Relaxed structures: CrTiSi3C5

Biaxial strain was applied to CrTiSi3C5 in the (0001) plane. Positive strain is tensile. Indices refer to the conventional cell of the ordered crystal (P3m1). The atoms and the rest of the lattice relaxed, so that the only stress is the imposed one.

CrTiSi3C5 (P3m1), spin-polarized, relaxed in N12 (VASP):
{"group": "P3m1", "cell": {"a": 3.099, "c": 12.86}, "sites": [["C", "1a", 0, 0, 0.5372], ["C", "1a", 0, 0, 0.9516], ["C", "1b", "1/3", "2/3", 0.1553], ["C", "1b", "1/3", "2/3", 0.7624], ["C", "1c", "2/3", "1/3", 0.3455], ["Cr", "1b", "1/3", "2/3", 0.0023], ["Si", "1a", 0, 0, 0.3919], ["Si", "1a", 0, 0, 0.8051], ["Si", "1c", "2/3", "1/3", 0.198], ["Ti", "1b", "1/3", "2/3", 0.6007]]}

CrTiSi3C5 (P3m1), spin-polarized, relaxed in r2SCAN+rVV10 (our DFT code):
{"group": "P3m1", "cell": {"a": 3.135, "c": 12.99}, "sites": [["C", "1a", 0, 0, 0.5382], ["C", "1a", 0, 0, 0.9506], ["C", "1b", "1/3", "2/3", 0.1555], ["C", "1b", "1/3", "2/3", 0.7612], ["C", "1c", "2/3", "1/3", 0.3464], ["Cr", "1b", "1/3", "2/3", 0.0016], ["Si", "1a", 0, 0, 0.3927], ["Si", "1a", 0, 0, 0.805], ["Si", "1c", "2/3", "1/3", 0.1986], ["Ti", "1b", "1/3", "2/3", 0.6004]]}

CrTiSi3C5 (P3m1), spin-polarized, relaxed in r2SCANh (our DFT code):
{"group": "P3m1", "cell": {"a": 3.136, "c": 12.987}, "sites": [["C", "1a", 0, 0, 0.5386], ["C", "1a", 0, 0, 0.9501], ["C", "1b", "1/3", "2/3", 0.1558], ["C", "1b", "1/3", "2/3", 0.7606], ["C", "1c", "2/3", "1/3", 0.3467], ["Cr", "1b", "1/3", "2/3", 0.0016], ["Si", "1a", 0, 0, 0.3929], ["Si", "1a", 0, 0, 0.8046], ["Si", "1c", "2/3", "1/3", 0.199], ["Ti", "1b", "1/3", "2/3", 0.6001]]}

CrTiSi3C5 (P3m1), -1% biaxial strain in the (0001) plane, spin-polarized, relaxed in r2SCAN (our DFT code):
{"group": "P3m1", "cell": {"a": 3.107, "c": 13.074}, "sites": [["C", "1a", 0, 0, 0.5372], ["C", "1a", 0, 0, 0.9502], ["C", "1b", "1/3", "2/3", 0.1558], ["C", "1b", "1/3", "2/3", 0.7609], ["C", "1c", "2/3", "1/3", 0.3462], ["Cr", "1b", "1/3", "2/3", 0.0025], ["Si", "1a", 0, 0, 0.3925], ["Si", "1a", 0, 0, 0.805], ["Si", "1c", "2/3", "1/3", 0.1992], ["Ti", "1b", "1/3", "2/3", 0.6006]]}

CrTiSi3C5 (P3m1), -1% biaxial strain in the (0001) plane, spin-polarized, relaxed in PBEsol (our DFT code):
{"group": "P3m1", "cell": {"a": 3.096, "c": 13.032}, "sites": [["C", "1a", 0, 0, 0.5372], ["C", "1a", 0, 0, 0.9517], ["C", "1b", "1/3", "2/3", 0.1543], ["C", "1b", "1/3", "2/3", 0.7617], ["C", "1c", "2/3", "1/3", 0.3454], ["Cr", "1b", "1/3", "2/3", 0.0027], ["Si", "1a", 0, 0, 0.3923], ["Si", "1a", 0, 0, 0.8053], ["Si", "1c", "2/3", "1/3", 0.1984], ["Ti", "1b", "1/3", "2/3", 0.601]]}

CrTiSi3C5 (P3m1), -1% biaxial strain in the (0001) plane, spin-polarized, relaxed in LDA (VASP):
{"group": "P3m1", "cell": {"a": 3.08, "c": 12.977}, "sites": [["C", "1a", 0, 0, 0.5371], ["C", "1a", 0, 0, 0.9517], ["C", "1b", "1/3", "2/3", 0.1543], ["C", "1b", "1/3", "2/3", 0.7619], ["C", "1c", "2/3", "1/3", 0.3452], ["Cr", "1b", "1/3", "2/3", 0.003], ["Si", "1a", 0, 0, 0.3924], ["Si", "1a", 0, 0, 0.805], ["Si", "1c", "2/3", "1/3", 0.1983], ["Ti", "1b", "1/3", "2/3", 0.6012]]}

CrTiSi3C5 (P3m1), -1% biaxial strain in the (0001) plane, spin-polarized, relaxed in r2SCAN+rVV10 (our DFT code):
{"group": "P3m1", "cell": {"a": 3.103, "c": 13.055}, "sites": [["C", "1a", 0, 0, 0.5372], ["C", "1a", 0, 0, 0.9502], ["C", "1b", "1/3", "2/3", 0.1557], ["C", "1b", "1/3", "2/3", 0.7609], ["C", "1c", "2/3", "1/3", 0.3461], ["Cr", "1b", "1/3", "2/3", 0.0025], ["Si", "1a", 0, 0, 0.3925], ["Si", "1a", 0, 0, 0.805], ["Si", "1c", "2/3", "1/3", 0.1991], ["Ti", "1b", "1/3", "2/3", 0.6007]]}

CrTiSi3C5 (P3m1), -1% biaxial strain in the (0001) plane, spin-polarized, relaxed in r2SCANh (our DFT code):
{"group": "P3m1", "cell": {"a": 3.104, "c": 13.051}, "sites": [["C", "1a", 0, 0, 0.5376], ["C", "1a", 0, 0, 0.9497], ["C", "1b", "1/3", "2/3", 0.156], ["C", "1b", "1/3", "2/3", 0.7603], ["C", "1c", "2/3", "1/3", 0.3465], ["Cr", "1b", "1/3", "2/3", 0.0025], ["Si", "1a", 0, 0, 0.3927], ["Si", "1a", 0, 0, 0.8047], ["Si", "1c", "2/3", "1/3", 0.1995], ["Ti", "1b", "1/3", "2/3", 0.6004]]}

CrTiSi3C5 (P3m1), -1% biaxial strain in the (0001) plane, spin-polarized, relaxed in HSE06 (our DFT code):
{"group": "P3m1", "cell": {"a": 3.104, "c": 13.049}, "sites": [["C", "1a", 0, 0, 0.538], ["C", "1a", 0, 0, 0.9496], ["C", "1b", "1/3", "2/3", 0.156], ["C", "1b", "1/3", "2/3", 0.7599], ["C", "1c", "2/3", "1/3", 0.3467], ["Cr", "1b", "1/3", "2/3", 0.0026], ["Si", "1a", 0, 0, 0.3928], ["Si", "1a", 0, 0, 0.8045], ["Si", "1c", "2/3", "1/3", 0.1997], ["Ti", "1b", "1/3", "2/3", 0.6003]]}

CrTiSi3C5 (P3m1), -0.5% biaxial strain in the (0001) plane, spin-polarized, relaxed in r2SCAN (our DFT code):
{"group": "P3m1", "cell": {"a": 3.123, "c": 13.042}, "sites": [["C", "1a", 0, 0, 0.5377], ["C", "1a", 0, 0, 0.9504], ["C", "1b", "1/3", "2/3", 0.1557], ["C", "1b", "1/3", "2/3", 0.761], ["C", "1c", "2/3", "1/3", 0.3463], ["Cr", "1b", "1/3", "2/3", 0.002], ["Si", "1a", 0, 0, 0.3926], ["Si", "1a", 0, 0, 0.805], ["Si", "1c", "2/3", "1/3", 0.1989], ["Ti", "1b", "1/3", "2/3", 0.6004]]}

CrTiSi3C5 (P3m1), -0.5% biaxial strain in the (0001) plane, spin-polarized, relaxed in PBEsol (our DFT code):
{"group": "P3m1", "cell": {"a": 3.111, "c": 12.995}, "sites": [["C", "1a", 0, 0, 0.5377], ["C", "1a", 0, 0, 0.952], ["C", "1b", "1/3", "2/3", 0.1542], ["C", "1b", "1/3", "2/3", 0.7619], ["C", "1c", "2/3", "1/3", 0.3455], ["Cr", "1b", "1/3", "2/3", 0.0021], ["Si", "1a", 0, 0, 0.3923], ["Si", "1a", 0, 0, 0.8053], ["Si", "1c", "2/3", "1/3", 0.198], ["Ti", "1b", "1/3", "2/3", 0.601]]}

CrTiSi3C5 (P3m1), -0.5% biaxial strain in the (0001) plane, spin-polarized, relaxed in LDA (VASP):
{"group": "P3m1", "cell": {"a": 3.095, "c": 12.938}, "sites": [["C", "1a", 0, 0, 0.5376], ["C", "1a", 0, 0, 0.952], ["C", "1b", "1/3", "2/3", 0.1541], ["C", "1b", "1/3", "2/3", 0.7622], ["C", "1c", "2/3", "1/3", 0.3453], ["Cr", "1b", "1/3", "2/3", 0.0024], ["Si", "1a", 0, 0, 0.3923], ["Si", "1a", 0, 0, 0.8051], ["Si", "1c", "2/3", "1/3", 0.1978], ["Ti", "1b", "1/3", "2/3", 0.6011]]}

CrTiSi3C5 (P3m1), -0.5% biaxial strain in the (0001) plane, spin-polarized, relaxed in r2SCAN+rVV10 (our DFT code):
{"group": "P3m1", "cell": {"a": 3.119, "c": 13.023}, "sites": [["C", "1a", 0, 0, 0.5377], ["C", "1a", 0, 0, 0.9504], ["C", "1b", "1/3", "2/3", 0.1556], ["C", "1b", "1/3", "2/3", 0.7611], ["C", "1c", "2/3", "1/3", 0.3462], ["Cr", "1b", "1/3", "2/3", 0.002], ["Si", "1a", 0, 0, 0.3926], ["Si", "1a", 0, 0, 0.805], ["Si", "1c", "2/3", "1/3", 0.1988], ["Ti", "1b", "1/3", "2/3", 0.6005]]}

CrTiSi3C5 (P3m1), -0.5% biaxial strain in the (0001) plane, spin-polarized, relaxed in r2SCANh (our DFT code):
{"group": "P3m1", "cell": {"a": 3.12, "c": 13.019}, "sites": [["C", "1a", 0, 0, 0.5381], ["C", "1a", 0, 0, 0.9499], ["C", "1b", "1/3", "2/3", 0.1559], ["C", "1b", "1/3", "2/3", 0.7605], ["C", "1c", "2/3", "1/3", 0.3466], ["Cr", "1b", "1/3", "2/3", 0.002], ["Si", "1a", 0, 0, 0.3928], ["Si", "1a", 0, 0, 0.8047], ["Si", "1c", "2/3", "1/3", 0.1993], ["Ti", "1b", "1/3", "2/3", 0.6002]]}

CrTiSi3C5 (P3m1), -0.5% biaxial strain in the (0001) plane, spin-polarized, relaxed in HSE06 (our DFT code):
{"group": "P3m1", "cell": {"a": 3.12, "c": 13.016}, "sites": [["C", "1a", 0, 0, 0.5385], ["C", "1a", 0, 0, 0.9498], ["C", "1b", "1/3", "2/3", 0.1559], ["C", "1b", "1/3", "2/3", 0.7601], ["C", "1c", "2/3", "1/3", 0.3468], ["Cr", "1b", "1/3", "2/3", 0.0021], ["Si", "1a", 0, 0, 0.3929], ["Si", "1a", 0, 0, 0.8045], ["Si", "1c", "2/3", "1/3", 0.1994], ["Ti", "1b", "1/3", "2/3", 0.6001]]}

CrTiSi3C5 (P3m1), +0.5% biaxial strain in the (0001) plane, spin-polarized, relaxed in r2SCAN (our DFT code):
{"group": "P3m1", "cell": {"a": 3.154, "c": 12.977}, "sites": [["C", "1a", 0, 0, 0.5386], ["C", "1a", 0, 0, 0.9508], ["C", "1b", "1/3", "2/3", 0.1554], ["C", "1b", "1/3", "2/3", 0.7613], ["C", "1c", "2/3", "1/3", 0.3465], ["Cr", "1b", "1/3", "2/3", 0.0011], ["Si", "1a", 0, 0, 0.3927], ["Si", "1a", 0, 0, 0.805], ["Si", "1c", "2/3", "1/3", 0.1984], ["Ti", "1b", "1/3", "2/3", 0.6002]]}

CrTiSi3C5 (P3m1), +0.5% biaxial strain in the (0001) plane, spin-polarized, relaxed in PBEsol (our DFT code):
{"group": "P3m1", "cell": {"a": 3.143, "c": 12.92}, "sites": [["C", "1a", 0, 0, 0.5388], ["C", "1a", 0, 0, 0.9525], ["C", "1b", "1/3", "2/3", 0.154], ["C", "1b", "1/3", "2/3", 0.7623], ["C", "1c", "2/3", "1/3", 0.3458], ["Cr", "1b", "1/3", "2/3", 0.0009], ["Si", "1a", 0, 0, 0.3923], ["Si", "1a", 0, 0, 0.8054], ["Si", "1c", "2/3", "1/3", 0.1972], ["Ti", "1b", "1/3", "2/3", 0.6008]]}

CrTiSi3C5 (P3m1), +0.5% biaxial strain in the (0001) plane, spin-polarized, relaxed in LDA (VASP):
{"group": "P3m1", "cell": {"a": 3.127, "c": 12.86}, "sites": [["C", "1a", 0, 0, 0.5387], ["C", "1a", 0, 0, 0.9527], ["C", "1b", "1/3", "2/3", 0.1537], ["C", "1b", "1/3", "2/3", 0.7627], ["C", "1c", "2/3", "1/3", 0.3455], ["Cr", "1b", "1/3", "2/3", 0.0011], ["Si", "1a", 0, 0, 0.3924], ["Si", "1a", 0, 0, 0.8052], ["Si", "1c", "2/3", "1/3", 0.197], ["Ti", "1b", "1/3", "2/3", 0.601]]}

CrTiSi3C5 (P3m1), +0.5% biaxial strain in the (0001) plane, spin-polarized, relaxed in r2SCAN+rVV10 (our DFT code):
{"group": "P3m1", "cell": {"a": 3.15, "c": 12.957}, "sites": [["C", "1a", 0, 0, 0.5386], ["C", "1a", 0, 0, 0.9508], ["C", "1b", "1/3", "2/3", 0.1554], ["C", "1b", "1/3", "2/3", 0.7614], ["C", "1c", "2/3", "1/3", 0.3465], ["Cr", "1b", "1/3", "2/3", 0.0011], ["Si", "1a", 0, 0, 0.3927], ["Si", "1a", 0, 0, 0.8049], ["Si", "1c", "2/3", "1/3", 0.1983], ["Ti", "1b", "1/3", "2/3", 0.6003]]}

CrTiSi3C5 (P3m1), +0.5% biaxial strain in the (0001) plane, spin-polarized, relaxed in r2SCANh (our DFT code):
{"group": "P3m1", "cell": {"a": 3.151, "c": 12.955}, "sites": [["C", "1a", 0, 0, 0.539], ["C", "1a", 0, 0, 0.9503], ["C", "1b", "1/3", "2/3", 0.1557], ["C", "1b", "1/3", "2/3", 0.7608], ["C", "1c", "2/3", "1/3", 0.3468], ["Cr", "1b", "1/3", "2/3", 0.0011], ["Si", "1a", 0, 0, 0.3929], ["Si", "1a", 0, 0, 0.8046], ["Si", "1c", "2/3", "1/3", 0.1988], ["Ti", "1b", "1/3", "2/3", 0.6]]}

CrTiSi3C5 (P3m1), +0.5% biaxial strain in the (0001) plane, spin-polarized, relaxed in HSE06 (our DFT code):
{"group": "P3m1", "cell": {"a": 3.151, "c": 12.95}, "sites": [["C", "1a", 0, 0, 0.5394], ["C", "1a", 0, 0, 0.9502], ["C", "1b", "1/3", "2/3", 0.1557], ["C", "1b", "1/3", "2/3", 0.7604], ["C", "1c", "2/3", "1/3", 0.347], ["Cr", "1b", "1/3", "2/3", 0.0012], ["Si", "1a", 0, 0, 0.393], ["Si", "1a", 0, 0, 0.8044], ["Si", "1c", "2/3", "1/3", 0.1989], ["Ti", "1b", "1/3", "2/3", 0.5998]]}

CrTiSi3C5 (P3m1), +1% biaxial strain in the (0001) plane, spin-polarized, relaxed in r2SCAN (our DFT code):
{"group": "P3m1", "cell": {"a": 3.17, "c": 12.945}, "sites": [["C", "1a", 0, 0, 0.5391], ["C", "1a", 0, 0, 0.951], ["C", "1b", "1/3", "2/3", 0.1553], ["C", "1b", "1/3", "2/3", 0.7615], ["C", "1c", "2/3", "1/3", 0.3466], ["Cr", "1b", "1/3", "2/3", 0.0006], ["Si", "1a", 0, 0, 0.3928], ["Si", "1a", 0, 0, 0.8049], ["Si", "1c", "2/3", "1/3", 0.1981], ["Ti", "1b", "1/3", "2/3", 0.6]]}

CrTiSi3C5 (P3m1), +1% biaxial strain in the (0001) plane, spin-polarized, relaxed in PBEsol (our DFT code):
{"group": "P3m1", "cell": {"a": 3.158, "c": 12.882}, "sites": [["C", "1a", 0, 0, 0.5393], ["C", "1a", 0, 0, 0.9528], ["C", "1b", "1/3", "2/3", 0.1538], ["C", "1b", "1/3", "2/3", 0.7625], ["C", "1c", "2/3", "1/3", 0.3459], ["Cr", "1b", "1/3", "2/3", 0.0004], ["Si", "1a", 0, 0, 0.3924], ["Si", "1a", 0, 0, 0.8054], ["Si", "1c", "2/3", "1/3", 0.1968], ["Ti", "1b", "1/3", "2/3", 0.6007]]}

CrTiSi3C5 (P3m1), +1% biaxial strain in the (0001) plane, spin-polarized, relaxed in LDA (VASP):
{"group": "P3m1", "cell": {"a": 3.142, "c": 12.821}, "sites": [["C", "1a", 0, 0, 0.5392], ["C", "1a", 0, 0, 0.953], ["C", "1b", "1/3", "2/3", 0.1535], ["C", "1b", "1/3", "2/3", 0.763], ["C", "1c", "2/3", "1/3", 0.3456], ["Cr", "1b", "1/3", "2/3", 0.0005], ["Si", "1a", 0, 0, 0.3924], ["Si", "1a", 0, 0, 0.8052], ["Si", "1c", "2/3", "1/3", 0.1966], ["Ti", "1b", "1/3", "2/3", 0.6009]]}

CrTiSi3C5 (P3m1), +1% biaxial strain in the (0001) plane, spin-polarized, relaxed in N12 (VASP):
{"group": "P3m1", "cell": {"a": 3.13, "c": 12.785}, "sites": [["C", "1a", 0, 0, 0.5384], ["C", "1a", 0, 0, 0.9521], ["C", "1b", "1/3", "2/3", 0.1549], ["C", "1b", "1/3", "2/3", 0.7628], ["C", "1c", "2/3", "1/3", 0.3459], ["Cr", "1b", "1/3", "2/3", 0.0009], ["Si", "1a", 0, 0, 0.392], ["Si", "1a", 0, 0, 0.8052], ["Si", "1c", "2/3", "1/3", 0.1972], ["Ti", "1b", "1/3", "2/3", 0.6007]]}

CrTiSi3C5 (P3m1), +1% biaxial strain in the (0001) plane, spin-polarized, relaxed in r2SCAN+rVV10 (our DFT code):
{"group": "P3m1", "cell": {"a": 3.166, "c": 12.925}, "sites": [["C", "1a", 0, 0, 0.5391], ["C", "1a", 0, 0, 0.9511], ["C", "1b", "1/3", "2/3", 0.1552], ["C", "1b", "1/3", "2/3", 0.7615], ["C", "1c", "2/3", "1/3", 0.3466], ["Cr", "1b", "1/3", "2/3", 0.0006], ["Si", "1a", 0, 0, 0.3928], ["Si", "1a", 0, 0, 0.8049], ["Si", "1c", "2/3", "1/3", 0.198], ["Ti", "1b", "1/3", "2/3", 0.6001]]}

CrTiSi3C5 (P3m1), +1% biaxial strain in the (0001) plane, spin-polarized, relaxed in r2SCANh (our DFT code):
{"group": "P3m1", "cell": {"a": 3.167, "c": 12.924}, "sites": [["C", "1a", 0, 0, 0.5395], ["C", "1a", 0, 0, 0.9505], ["C", "1b", "1/3", "2/3", 0.1556], ["C", "1b", "1/3", "2/3", 0.7609], ["C", "1c", "2/3", "1/3", 0.3469], ["Cr", "1b", "1/3", "2/3", 0.0007], ["Si", "1a", 0, 0, 0.393], ["Si", "1a", 0, 0, 0.8046], ["Si", "1c", "2/3", "1/3", 0.1985], ["Ti", "1b", "1/3", "2/3", 0.5998]]}

CrTiSi3C5 (P3m1), +1% biaxial strain in the (0001) plane, spin-polarized, relaxed in HSE06 (our DFT code):
{"group": "P3m1", "cell": {"a": 3.167, "c": 12.917}, "sites": [["C", "1a", 0, 0, 0.5399], ["C", "1a", 0, 0, 0.9504], ["C", "1b", "1/3", "2/3", 0.1555], ["C", "1b", "1/3", "2/3", 0.7605], ["C", "1c", "2/3", "1/3", 0.3471], ["Cr", "1b", "1/3", "2/3", 0.0008], ["Si", "1a", 0, 0, 0.3931], ["Si", "1a", 0, 0, 0.8043], ["Si", "1c", "2/3", "1/3", 0.1987], ["Ti", "1b", "1/3", "2/3", 0.5997]]}

CrTiSi3C5 (P3m1), +1% biaxial strain in the (0001) plane, other dimensions held, spin-polarized, relaxed in r2SCAN (our DFT code):
{"group": "P3m1", "cell": {"a": 3.17, "c": 13.008}, "sites": [["C", "1a", 0, 0, 0.5388], ["C", "1a", 0, 0, 0.9508], ["C", "1b", "1/3", "2/3", 0.1554], ["C", "1b", "1/3", "2/3", 0.7613], ["C", "1c", "2/3", "1/3", 0.3466], ["Cr", "1b", "1/3", "2/3", 0.0009], ["Si", "1a", 0, 0, 0.3929], ["Si", "1a", 0, 0, 0.805], ["Si", "1c", "2/3", "1/3", 0.1984], ["Ti", "1b", "1/3", "2/3", 0.6]]}

CrTiSi3C5 (P3m1), +1% biaxial strain in the (0001) plane, other dimensions held, spin-polarized, relaxed in PBEsol (our DFT code):
{"group": "P3m1", "cell": {"a": 3.158, "c": 12.957}, "sites": [["C", "1a", 0, 0, 0.539], ["C", "1a", 0, 0, 0.9526], ["C", "1b", "1/3", "2/3", 0.154], ["C", "1b", "1/3", "2/3", 0.7622], ["C", "1c", "2/3", "1/3", 0.3459], ["Cr", "1b", "1/3", "2/3", 0.0008], ["Si", "1a", 0, 0, 0.3924], ["Si", "1a", 0, 0, 0.8054], ["Si", "1c", "2/3", "1/3", 0.1972], ["Ti", "1b", "1/3", "2/3", 0.6006]]}

CrTiSi3C5 (P3m1), +1% biaxial strain in the (0001) plane, other dimensions held, spin-polarized, relaxed in LDA (VASP):
{"group": "P3m1", "cell": {"a": 3.142, "c": 12.899}, "sites": [["C", "1a", 0, 0, 0.5389], ["C", "1a", 0, 0, 0.9528], ["C", "1b", "1/3", "2/3", 0.1537], ["C", "1b", "1/3", "2/3", 0.7626], ["C", "1c", "2/3", "1/3", 0.3456], ["Cr", "1b", "1/3", "2/3", 0.0009], ["Si", "1a", 0, 0, 0.3924], ["Si", "1a", 0, 0, 0.8053], ["Si", "1c", "2/3", "1/3", 0.197], ["Ti", "1b", "1/3", "2/3", 0.6008]]}

CrTiSi3C5 (P3m1), +1% biaxial strain in the (0001) plane, other dimensions held, spin-polarized, relaxed in r2SCAN+rVV10 (our DFT code):
{"group": "P3m1", "cell": {"a": 3.166, "c": 12.99}, "sites": [["C", "1a", 0, 0, 0.5389], ["C", "1a", 0, 0, 0.9509], ["C", "1b", "1/3", "2/3", 0.1554], ["C", "1b", "1/3", "2/3", 0.7613], ["C", "1c", "2/3", "1/3", 0.3465], ["Cr", "1b", "1/3", "2/3", 0.0009], ["Si", "1a", 0, 0, 0.3928], ["Si", "1a", 0, 0, 0.8049], ["Si", "1c", "2/3", "1/3", 0.1983], ["Ti", "1b", "1/3", "2/3", 0.6001]]}

CrTiSi3C5 (P3m1), +1% biaxial strain in the (0001) plane, other dimensions held, spin-polarized, relaxed in r2SCANh (our DFT code):
{"group": "P3m1", "cell": {"a": 3.167, "c": 12.987}, "sites": [["C", "1a", 0, 0, 0.5392], ["C", "1a", 0, 0, 0.9503], ["C", "1b", "1/3", "2/3", 0.1557], ["C", "1b", "1/3", "2/3", 0.7607], ["C", "1c", "2/3", "1/3", 0.3469], ["Cr", "1b", "1/3", "2/3", 0.001], ["Si", "1a", 0, 0, 0.3931], ["Si", "1a", 0, 0, 0.8046], ["Si", "1c", "2/3", "1/3", 0.1988], ["Ti", "1b", "1/3", "2/3", 0.5998]]}

CrTiSi3C5 (P3m1), +1% biaxial strain in the (0001) plane, other dimensions held, spin-polarized, relaxed in HSE06 (our DFT code):
{"group": "P3m1", "cell": {"a": 3.167, "c": 12.983}, "sites": [["C", "1a", 0, 0, 0.5396], ["C", "1a", 0, 0, 0.9502], ["C", "1b", "1/3", "2/3", 0.1557], ["C", "1b", "1/3", "2/3", 0.7603], ["C", "1c", "2/3", "1/3", 0.3471], ["Cr", "1b", "1/3", "2/3", 0.0011], ["Si", "1a", 0, 0, 0.3931], ["Si", "1a", 0, 0, 0.8044], ["Si", "1c", "2/3", "1/3", 0.1989], ["Ti", "1b", "1/3", "2/3", 0.5997]]}
